Monoclinic Nb2MoSe8 from first principles

This crystal was modelled from V2MoO8 (C2/m) by replacing V by Nb, then replacing O by Se.

VASP relaxed the cell in r2SCAN, with PBE PAW potentials (Se, Nb_sv, Mo_sv), a 520 eV cutoff, Gaussian smearing of 0.1 eV. A copy was also relaxed with PBEsol (VASP).

Computing times, on virtual CPUs of a shared Intel Xeon server
Method | k-points | One run
r2SCAN (VASP) | 7×7×7 | not given
r2SCAN (GPAW) | 7×7×7 | 72 min on 8 CPUs
PBEsol (VASP) | 7×7×7 | not given
HSE06 (VASP) | 4×4×4 | not given
One run is the wall time to compute the 11-atom cell from scratch, at fixed geometry with those k-points, plus any analysis of its bands, orbitals and charges, which differs between methods.

A machine-learned potential finds that this structure, once disturbed, distorts and gains at least 145 meV per atom. The density of states is a broadened average over interpolated bands, and can be 20% or more from the value at the Fermi level itself.

The crystal is monoclinic (C2/m). Its primitive cell in fractional coordinates:
a, b, c = 4.918, 5.03, 13.382 Å; α, β, γ = 90.27°, 100.59°, 90°
Se 0.5 0 0
Se 0 0.5 0
Se 0.0958 0.0155 0.1916
Se 0.9042 0.9845 0.8084
Se 0.1887 0.5317 0.3774
Se 0.8113 0.4683 0.6226
Se 0.289 0.0197 0.578
Se 0.711 0.9803 0.422
Nb 0.1857 0.0659 0.3714
Nb 0.8143 0.9341 0.6286
Mo 0 0 0

Property | Method and value
Formation energy (eV/atom) | r2SCAN gives −0.314, PBEsol gives −0.207
Volume per atom (Å³) | r2SCAN gives 29.58, PBEsol gives 28.83
Density of states within 0.4 eV of E_F (states/eV per atom) | r2SCAN gives 0.54, PBEsol gives 0.56

It has no band gap in r2SCAN, and the states at the Fermi level are mainly Se p and Mo d. The machine-learned potential PET-OMAD-S has no result, as it relaxes the crystal to another structure.